Relaxed structures: SiO2

Shear strain was applied to SiO2 between [010] and [001]. The strain is the decrease of the right angle between them, in hundredths of a radian. Only the atoms relaxed in the strained cells.

SiO2 (Cc), relaxed in WC (SIESTA):
{"group": "Cc", "cell": {"a": 4.999, "b": 8.353, "c": 8.11, "beta": 93.27}, "sites": [["O", "4a", 0.0537, 0.1761, 0.187], ["O", "4a", 0.0748, 0.0815, 0.5014], ["O", "4a", 0.1834, 0.2138, 0.8786], ["O", "4a", 0.1871, 0.3796, 0.4312], ["Si", "4a", 0.0003, 0.1091, 0.0003], ["Si", "4a", 0.4951, 0.2713, 0.8743]]}

SiO2 (Cc), +1.5% shear strain between [010] and [001], relaxed in HSE06 (VASP):
12
Lattice="-4.3884 -0.0935 2.5492 4.3873 -0.0279 2.5494 0.0632 8.3938 0.0255" pbc="T T T"
O -0.287 8.109 0.237
O 0.386 3.95 0.324
Si -3.178 -0.083 2.51
Si 2.717 7.304 2.521
Si -2.634 3.058 2.59
Si 3.206 4.155 2.597
O -2.902 1.483 2.713
O 2.913 5.725 2.713
O -2.208 7.483 3.578
O 1.631 7.836 3.582
O 2.31 3.358 3.668
O -1.534 3.515 3.673

SiO2 (Cc), +1.5% shear strain between [010] and [001], relaxed in PBEsol (VASP):
12
Lattice="-4.3648 -0.1012 2.5419 4.3638 -0.0358 2.5419 0.0628 8.3755 -0.0004" pbc="T T T"
O 0.462 4.008 0.32
O -0.358 8.14 0.264
Si -3.212 -0.089 2.515
Si 2.646 7.279 2.501
Si -2.564 3.044 2.559
Si 3.241 4.138 2.566
O -2.885 1.474 2.738
O 2.875 5.699 2.726
O -2.228 7.41 3.521
O 1.507 7.804 3.527
O 2.347 3.267 3.6
O -1.415 3.503 3.606

SiO2 (Cc), +1.5% shear strain between [010] and [001], relaxed in r2SCAN (VASP):
12
Lattice="-4.305 -0.1113 2.5372 4.304 -0.0466 2.5369 0.062 8.2716 -0.0377" pbc="T T T"
O 0.543 4.009 0.304
Si -3.237 -0.098 2.512
Si -2.458 2.994 2.538
Si 3.265 4.076 2.543
Si 2.54 7.177 2.463
O -2.842 1.445 2.703
O 2.849 5.618 2.674
O 3.858 8.059 2.768
O -2.291 7.285 3.492
O 1.393 7.641 3.497
O 2.403 3.197 3.585
O -1.307 3.401 3.592

SiO2 (Cc), +1.5% shear strain between [010] and [001], relaxed in WC (SIESTA):
12
Lattice="-4.1769 -0.1357 2.4998 4.176 -0.0723 2.4988 0.0601 8.1097 -0.1244" pbc="T T T"
Si 2.321 7.01 2.348
Si -2.24 2.91 2.446
Si -3.267 -0.119 2.485
Si 3.296 3.971 2.454
O -2.72 1.387 2.744
O 2.723 5.472 2.676
O 3.556 8.016 2.735
O -3.463 3.934 2.821
O -2.323 6.968 3.286
O 1.063 7.449 3.296
O 2.434 2.945 3.395
O -0.98 3.308 3.408

SiO2 (Cc), +3% shear strain between [010] and [001], relaxed in HSE06 (VASP):
12
Lattice="-4.3889 -0.1263 2.5491 4.3868 0.0049 2.5495 0.1263 8.3938 0.0255" pbc="T T T"
O -0.194 8.054 0.213
O 0.409 3.978 0.345
Si -3.164 -0.102 2.485
Si 2.786 7.326 2.494
Si -2.621 3.036 2.618
Si 3.222 4.174 2.621
O -2.933 1.467 2.722
O 2.906 5.742 2.708
O -2.105 7.471 3.537
O 1.713 7.908 3.542
O 2.345 3.378 3.708
O -1.522 3.462 3.713

SiO2 (Cc), +3% shear strain between [010] and [001], relaxed in PBEsol (VASP):
12
Lattice="-4.3653 -0.134 2.5419 4.3633 -0.003 2.5419 0.1256 8.3755 -0.0004" pbc="T T T"
O -0.278 8.105 0.235
O 0.487 4.026 0.35
Si -3.204 -0.109 2.488
Si 2.71 7.302 2.472
Si -2.546 3.02 2.589
Si 3.263 4.157 2.592
O -2.902 1.455 2.744
O 2.884 5.718 2.72
O -2.142 7.391 3.483
O 1.581 7.866 3.488
O 2.378 3.294 3.639
O -1.395 3.451 3.645

SiO2 (Cc), +3% shear strain between [010] and [001], relaxed in r2SCAN (VASP):
12
Lattice="-4.3055 -0.1436 2.5374 4.3035 -0.0143 2.5368 0.1239 8.2716 -0.0377" pbc="T T T"
O 0.573 4.024 0.333
Si 2.597 7.201 2.434
Si -3.238 -0.116 2.487
Si -2.433 2.97 2.567
Si 3.294 4.095 2.568
O -2.851 1.426 2.704
O 2.872 5.638 2.665
O 3.923 8.074 2.737
O -2.222 7.262 3.457
O 1.454 7.689 3.461
O 2.441 3.227 3.625
O -1.283 3.348 3.633

SiO2 (Cc), +3% shear strain between [010] and [001], relaxed in WC (SIESTA):
12
Lattice="-4.1774 -0.1674 2.5003 4.1755 -0.0406 2.4984 0.1202 8.1097 -0.1244" pbc="T T T"
Si 2.379 7.033 2.331
Si -3.264 -0.137 2.47
Si -2.218 2.887 2.463
Si 3.321 3.988 2.469
O -2.729 1.37 2.748
O 2.738 5.487 2.675
O 3.622 8.026 2.724
O -3.438 3.917 2.833
O -2.247 6.953 3.263
O 1.123 7.495 3.271
O 2.468 2.961 3.416
O -0.958 3.271 3.432

SiO2 (Cc), +4.5% shear strain between [010] and [001], relaxed in PBEsol (VASP):
12
Lattice="-4.3658 -0.1667 2.5419 4.3628 0.0297 2.5419 0.1885 8.3755 -0.0004" pbc="T T T"
O 0.501 4.033 0.402
Si 2.78 7.326 2.432
Si -3.191 -0.13 2.452
Si -2.534 2.996 2.63
Si 3.278 4.177 2.626
O -2.911 1.432 2.748
O 2.903 5.742 2.707
O 4.169 8.103 2.73
O -2.056 7.366 3.435
O 1.663 7.931 3.439
O 2.393 3.338 3.689
O -1.379 3.394 3.696
